Relaxed structures: HfTa5W6

One point defect at a time was put into HfTa5W6: Ta vacancy (site 2 of 3); Ta-on-W antisite (14-fold site); N interstitial. The perfect cell has 24 atoms. Its lattice was held, and the atoms relaxed.

A neutral Ta vacancy (site 2 of 3) in HfTa5W6 (C2/m), 24-atom cell, relaxed in r2SCAN:
23
Lattice="-2.2917 3.2398 6.8753 2.2917 -3.2398 6.8753 4.5834 6.4796 0" pbc="T T T"
Hf 0 0 0.009
Ta 2.292 3.24 2.307
W -0.008 1.599 2.396
W 4.592 4.88 2.396
W 2.227 1.561 4.547
W 2.357 4.918 4.547
Ta 4.583 3.225 4.597
Ta 0 3.254 4.597
W -0.007 1.512 6.815
W 4.591 4.968 6.815
Ta 2.314 -0.001 6.881
W 4.586 1.594 6.868
Hf 2.292 3.24 6.861
W -0.003 4.885 6.868
Ta 2.269 6.481 6.881
Ta 0.013 3.242 9.15
Ta 4.571 3.238 9.15
Ta 0 0 9.172
W 2.286 1.591 9.202
W 2.298 4.888 9.202
W -0.071 1.674 11.423
Ta 2.292 3.24 11.449
W 4.654 4.805 11.423

A neutral Ta vacancy (site 2 of 3) in HfTa5W6 (C2/m), 24-atom cell, relaxed in PBEsol:
23
Lattice="-2.2801 3.2207 6.8294 2.2801 -3.2207 6.8294 4.5602 6.4415 0" pbc="T T T"
Hf 0 0 0.007
Ta 2.28 3.221 2.289
W -0.008 1.59 2.367
W 4.568 4.852 2.367
W 2.219 1.557 4.522
W 2.342 4.884 4.522
Ta 0.001 3.233 4.562
Ta 4.56 3.208 4.562
Ta 2.294 -0.002 6.833
W -0.008 1.517 6.775
W 4.564 1.587 6.822
Hf 2.28 3.221 6.818
W -0.004 4.855 6.822
W 4.569 4.924 6.775
Ta 2.266 6.444 6.833
Ta 0 0 9.111
W 2.274 1.584 9.138
Ta 0.007 3.221 9.093
Ta 4.553 3.221 9.093
W 2.286 4.857 9.138
W -0.066 1.659 11.351
Ta 2.28 3.221 11.375
W 4.626 4.782 11.351

A neutral Ta-on-W antisite (14-fold site) in HfTa5W6 (C2/m), 24-atom cell, relaxed in r2SCAN:
24
Lattice="-2.2917 3.2398 6.8753 2.2917 -3.2398 6.8753 4.5834 6.4796 0" pbc="T T T"
W -0.001 1.637 2.32
Ta 2.296 3.241 2.302
W 4.598 4.841 2.304
W 2.293 4.877 4.547
Ta 4.58 6.463 4.549
W 2.277 1.602 4.574
Ta 4.579 3.237 4.595
Ta 0.004 3.259 4.57
Ta 2.327 -0.016 6.875
Ta -0.001 1.574 6.875
W 4.584 1.585 6.875
Hf 2.317 3.258 6.875
Hf 6.849 3.254 6.875
W -0.001 4.871 6.875
W 4.583 4.935 6.875
Ta 2.257 6.46 6.875
W 2.277 1.602 9.177
Ta 4.579 3.237 9.156
Ta 0.004 3.259 9.181
W 2.293 4.877 9.204
Ta 4.58 6.463 9.202
W -0.001 1.637 11.431
Ta 2.296 3.241 11.449
W 4.598 4.841 11.446

A neutral Ta-on-W antisite (14-fold site) in HfTa5W6 (C2/m), 24-atom cell, relaxed in PBEsol:
24
Lattice="-2.2801 3.2207 6.8294 2.2801 -3.2207 6.8294 4.5602 6.4415 0" pbc="T T T"
W 0 1.627 2.301
Ta 2.284 3.223 2.285
W 4.572 4.814 2.29
W 2.268 1.593 4.542
Ta 0.004 3.239 4.539
W 2.281 4.847 4.52
Ta 4.557 6.426 4.523
Ta 4.556 3.218 4.561
Ta 2.31 -0.015 6.829
Ta -0.001 1.571 6.829
W 4.561 1.579 6.829
Hf 2.303 3.236 6.829
Hf 6.817 3.234 6.829
W 0 4.847 6.829
W 4.56 4.893 6.829
Ta 2.251 6.424 6.829
W 2.268 1.593 9.117
Ta 0.004 3.239 9.12
Ta 4.556 3.218 9.097
W 2.281 4.847 9.138
Ta 4.557 6.426 9.136
W 0 1.627 11.357
Ta 2.284 3.223 11.374
W 4.572 4.814 11.369

A neutral N interstitial in HfTa5W6 (C2/m), 24-atom cell, relaxed in r2SCAN:
{"group": "C2/m", "cell": {"a": 7.937, "b": 13.751, "c": 7.937, "beta": 109.45}, "sites": [["Hf", "4i", 0.2457, 0.5, 0.7446], ["N", "2d", 0, 0.5, 0.5], ["Ta", "2b", 0, 0.5, 0], ["Ta", "2c", 0, 0, 0.5], ["Ta", "4g", 0, 0.1652, 0], ["Ta", "4h", 0, 0.335, 0.5], ["Ta", "8j", 0.246, 0.1705, 0.7518], ["W", "4i", 0.1252, 0, 0.8748], ["W", "4i", 0.1482, 0.5, 0.3511], ["W", "8j", 0.1223, 0.3315, 0.8767], ["W", "8j", 0.1238, 0.1684, 0.3771]]}

A neutral N interstitial in HfTa5W6 (C2/m), 24-atom cell, relaxed in PBEsol:
{"group": "C2/m", "cell": {"a": 7.892, "b": 13.659, "c": 7.892, "beta": 109.41}, "sites": [["Hf", "4i", 0.2455, 0, 0.2448], ["N", "2a", 0, 0, 0], ["Ta", "2b", 0, 0.5, 0], ["Ta", "2c", 0, 0, 0.5], ["Ta", "4g", 0, 0.1648, 0], ["Ta", "4h", 0, 0.3347, 0.5], ["Ta", "8j", 0.2457, 0.3295, 0.2517], ["W", "4i", 0.1248, 0.5, 0.3751], ["W", "4i", 0.1487, 0, 0.851], ["W", "8j", 0.1221, 0.1684, 0.3767], ["W", "8j", 0.1241, 0.3318, 0.877]]}
